Relaxed structures: TiSnTaSe6

In TiSnTaSe6, one Sn atom in 4 was replaced by Al, In or Pb. All runs used one cell of 36 atoms, in which the atoms and the lattice relaxed.

Al substituting for Sn in TiSnTaSe6 (P3m1), 1 in 4, relaxed in r2SCAN+D3(BJ):
{"group": "P3m1", "cell": {"a": 7.19, "c": 18.473}, "sites": [["Al", "1a", 0, 0, 0.6672], ["Se", "1b", "1/3", "2/3", 0.0829], ["Se", "1b", "1/3", "2/3", 0.4171], ["Se", "1b", "1/3", "2/3", 0.7575], ["Se", "1c", "2/3", "1/3", 0.2452], ["Se", "1c", "2/3", "1/3", 0.5769], ["Se", "1c", "2/3", "1/3", 0.9207], ["Se", "3d", 0.16, 0.3199, 0.5814], ["Se", "3d", 0.1665, 0.333, 0.921], ["Se", "3d", 0.1667, 0.3335, 0.245], ["Se", "3d", 0.3195, 0.1597, 0.7528], ["Se", "3d", 0.333, 0.1665, 0.4168], ["Se", "3d", 0.3335, 0.1667, 0.0831], ["Sn", "3d", 0, 0.5, 0.6674], ["Ta", "1a", 0, 0, 0.3308], ["Ta", "3d", 0.0004, 0.5002, 0.331], ["Ti", "1a", 0, 0, 0.0017], ["Ti", "3d", 0.5002, 0.0003, 0.0014]]}

Al substituting for Sn in TiSnTaSe6 (P3m1), 1 in 4, relaxed in rVV10:
{"group": "P3m1", "cell": {"a": 7.304, "c": 18.551}, "sites": [["Al", "1a", 0, 0, 0.6674], ["Se", "1b", "1/3", "2/3", 0.0839], ["Se", "1b", "1/3", "2/3", 0.4183], ["Se", "1b", "1/3", "2/3", 0.7602], ["Se", "1c", "2/3", "1/3", 0.2438], ["Se", "1c", "2/3", "1/3", 0.5746], ["Se", "1c", "2/3", "1/3", 0.9196], ["Se", "3d", 0.1588, 0.3176, 0.5796], ["Se", "3d", 0.1665, 0.333, 0.92], ["Se", "3d", 0.1668, 0.3335, 0.2436], ["Se", "3d", 0.317, 0.1585, 0.755], ["Se", "3d", 0.333, 0.1665, 0.4178], ["Se", "3d", 0.3335, 0.1668, 0.0841], ["Sn", "3d", 0.0001, 0.5, 0.6677], ["Ta", "1a", 0, 0, 0.3306], ["Ta", "3d", 0.0006, 0.5003, 0.3308], ["Ti", "1a", 0, 0, 0.0017], ["Ti", "3d", 0.5002, 0.0004, 0.0014]]}

Al substituting for Sn in TiSnTaSe6 (P3m1), 1 in 4, relaxed in HSE06+D3(BJ):
{"group": "P3m1", "cell": {"a": 7.077, "c": 17.723}, "sites": [["Al", "1a", 0, 0, 0.6668], ["Se", "1b", "1/3", "2/3", 0.0862], ["Se", "1b", "1/3", "2/3", 0.4219], ["Se", "1b", "1/3", "2/3", 0.7609], ["Se", "1c", "2/3", "1/3", 0.2411], ["Se", "1c", "2/3", "1/3", 0.573], ["Se", "1c", "2/3", "1/3", 0.9171], ["Se", "3d", 0.16, 0.32, 0.5778], ["Se", "3d", 0.1664, 0.3329, 0.9175], ["Se", "3d", 0.1668, 0.3336, 0.2409], ["Se", "3d", 0.3193, 0.1597, 0.7559], ["Se", "3d", 0.3329, 0.1665, 0.4215], ["Se", "3d", 0.3336, 0.1668, 0.0865], ["Sn", "3d", 0, 0.5, 0.6671], ["Ta", "1a", 0, 0, 0.3311], ["Ta", "3d", 0.0003, 0.5002, 0.3314], ["Ti", "1a", 0, 0, 0.0017], ["Ti", "3d", 0.5002, 0.0004, 0.0014]]}

In substituting for Sn in TiSnTaSe6 (P3m1), 1 in 4, relaxed in r2SCAN+D3(BJ):
{"group": "P3m1", "cell": {"a": 7.234, "c": 18.522}, "sites": [["In", "1a", 0, 0, 0.6676], ["Se", "1b", "1/3", "2/3", 0.0834], ["Se", "1b", "1/3", "2/3", 0.4149], ["Se", "1b", "1/3", "2/3", 0.7566], ["Se", "1c", "2/3", "1/3", 0.2448], ["Se", "1c", "2/3", "1/3", 0.5779], ["Se", "1c", "2/3", "1/3", 0.9229], ["Se", "3d", 0.1666, 0.3332, 0.2446], ["Se", "3d", 0.1667, 0.3334, 0.9225], ["Se", "3d", 0.1683, 0.3366, 0.5781], ["Se", "3d", 0.3331, 0.1665, 0.0833], ["Se", "3d", 0.3333, 0.1667, 0.415], ["Se", "3d", 0.3371, 0.1685, 0.7565], ["Sn", "3d", 0.5, 0, 0.6675], ["Ta", "1a", 0, 0, 0.3299], ["Ta", "3d", 0.0005, 0.5003, 0.3298], ["Ti", "1a", 0, 0, 0.0025], ["Ti", "3d", 0.5001, 0.0001, 0.0025]]}

In substituting for Sn in TiSnTaSe6 (P3m1), 1 in 4, relaxed in rVV10:
{"group": "P3m1", "cell": {"a": 7.348, "c": 18.587}, "sites": [["In", "1a", 0, 0, 0.668], ["Se", "1b", "1/3", "2/3", 0.0844], ["Se", "1b", "1/3", "2/3", 0.4161], ["Se", "1b", "1/3", "2/3", 0.7592], ["Se", "1c", "2/3", "1/3", 0.2434], ["Se", "1c", "2/3", "1/3", 0.5756], ["Se", "1c", "2/3", "1/3", 0.9219], ["Se", "3d", 0.1666, 0.3332, 0.2433], ["Se", "3d", 0.1667, 0.3334, 0.9213], ["Se", "3d", 0.1678, 0.3355, 0.5758], ["Se", "3d", 0.333, 0.1665, 0.0843], ["Se", "3d", 0.3333, 0.1667, 0.4162], ["Se", "3d", 0.3363, 0.1682, 0.7591], ["Sn", "3d", 0.5, 0, 0.6676], ["Ta", "1a", 0, 0, 0.3299], ["Ta", "3d", 0.0007, 0.5003, 0.3297], ["Ti", "1a", 0, 0, 0.0025], ["Ti", "3d", 0.5001, 0.0002, 0.0024]]}

In substituting for Sn in TiSnTaSe6 (P3m1), 1 in 4, relaxed in HSE06+D3(BJ):
{"group": "P3m1", "cell": {"a": 7.117, "c": 17.773}, "sites": [["In", "1a", 0, 0, 0.6674], ["Se", "1b", "1/3", "2/3", 0.0868], ["Se", "1b", "1/3", "2/3", 0.4196], ["Se", "1b", "1/3", "2/3", 0.76], ["Se", "1c", "2/3", "1/3", 0.2407], ["Se", "1c", "2/3", "1/3", 0.5739], ["Se", "1c", "2/3", "1/3", 0.9196], ["Se", "3d", 0.1666, 0.3332, 0.2406], ["Se", "3d", 0.1667, 0.3333, 0.919], ["Se", "3d", 0.1681, 0.3362, 0.5742], ["Se", "3d", 0.333, 0.1665, 0.0866], ["Se", "3d", 0.3332, 0.1666, 0.4198], ["Se", "3d", 0.337, 0.1685, 0.7598], ["Sn", "3d", 0, 0.5, 0.6671], ["Ta", "1a", 0, 0, 0.3303], ["Ta", "3d", 0.0005, 0.5002, 0.3302], ["Ti", "1a", 0, 0, 0.0024], ["Ti", "3d", 0.0002, 0.5001, 0.0025]]}

Pb substituting for Sn in TiSnTaSe6 (P3m1), 1 in 4, relaxed in r2SCAN+D3(BJ):
{"group": "P3m1", "cell": {"a": 7.274, "c": 18.494}, "sites": [["Pb", "1a", 0, 0, 0.6683], ["Se", "1b", "1/3", "2/3", 0.0833], ["Se", "1b", "1/3", "2/3", 0.414], ["Se", "1b", "1/3", "2/3", 0.7561], ["Se", "1c", "2/3", "1/3", 0.2447], ["Se", "1c", "2/3", "1/3", 0.5787], ["Se", "1c", "2/3", "1/3", 0.9235], ["Se", "3d", 0.1665, 0.3331, 0.2445], ["Se", "3d", 0.1667, 0.3335, 0.923], ["Se", "3d", 0.1716, 0.3432, 0.5772], ["Se", "3d", 0.3331, 0.1665, 0.0831], ["Se", "3d", 0.3335, 0.1668, 0.4142], ["Se", "3d", 0.3445, 0.1723, 0.758], ["Sn", "3d", 0, 0.5, 0.6676], ["Ta", "1a", 0, 0, 0.3295], ["Ta", "3d", 0.0004, 0.5002, 0.3293], ["Ti", "1a", 0, 0, 0.0028], ["Ti", "3d", 0.0001, 0.5001, 0.0029]]}

Pb substituting for Sn in TiSnTaSe6 (P3m1), 1 in 4, relaxed in rVV10:
{"group": "P3m1", "cell": {"a": 7.391, "c": 18.53}, "sites": [["Pb", "1a", 0, 0, 0.669], ["Se", "1b", "1/3", "2/3", 0.0844], ["Se", "1b", "1/3", "2/3", 0.4152], ["Se", "1b", "1/3", "2/3", 0.7587], ["Se", "1c", "2/3", "1/3", 0.2434], ["Se", "1c", "2/3", "1/3", 0.5762], ["Se", "1c", "2/3", "1/3", 0.9224], ["Se", "3d", 0.1665, 0.3329, 0.2432], ["Se", "3d", 0.1668, 0.3336, 0.9215], ["Se", "3d", 0.1719, 0.3438, 0.5745], ["Se", "3d", 0.3329, 0.1664, 0.0841], ["Se", "3d", 0.3336, 0.1668, 0.4157], ["Se", "3d", 0.3467, 0.1733, 0.7611], ["Sn", "3d", 0.0001, 0.5001, 0.6676], ["Ta", "1a", 0, 0, 0.3297], ["Ta", "3d", 0.0006, 0.5003, 0.3292], ["Ti", "1a", 0, 0, 0.0024], ["Ti", "3d", 0.0002, 0.5001, 0.0026]]}

Pb substituting for Sn in TiSnTaSe6 (P3m1), 1 in 4, relaxed in HSE06+D3(BJ):
{"group": "P3m1", "cell": {"a": 7.146, "c": 17.782}, "sites": [["Pb", "1a", 0, 0, 0.6681], ["Se", "1b", "1/3", "2/3", 0.0868], ["Se", "1b", "1/3", "2/3", 0.4185], ["Se", "1b", "1/3", "2/3", 0.7593], ["Se", "1c", "2/3", "1/3", 0.2406], ["Se", "1c", "2/3", "1/3", 0.5749], ["Se", "1c", "2/3", "1/3", 0.9202], ["Se", "3d", 0.1665, 0.3331, 0.2404], ["Se", "3d", 0.1668, 0.3336, 0.9195], ["Se", "3d", 0.171, 0.342, 0.5734], ["Se", "3d", 0.333, 0.1665, 0.0865], ["Se", "3d", 0.3335, 0.1668, 0.4188], ["Se", "3d", 0.3437, 0.1718, 0.7613], ["Sn", "3d", 0, 0.5, 0.6673], ["Ta", "1a", 0, 0, 0.3297], ["Ta", "3d", 0.0005, 0.5003, 0.3295], ["Ti", "1a", 0, 0, 0.0028], ["Ti", "3d", 0.0001, 0.5001, 0.003]]}
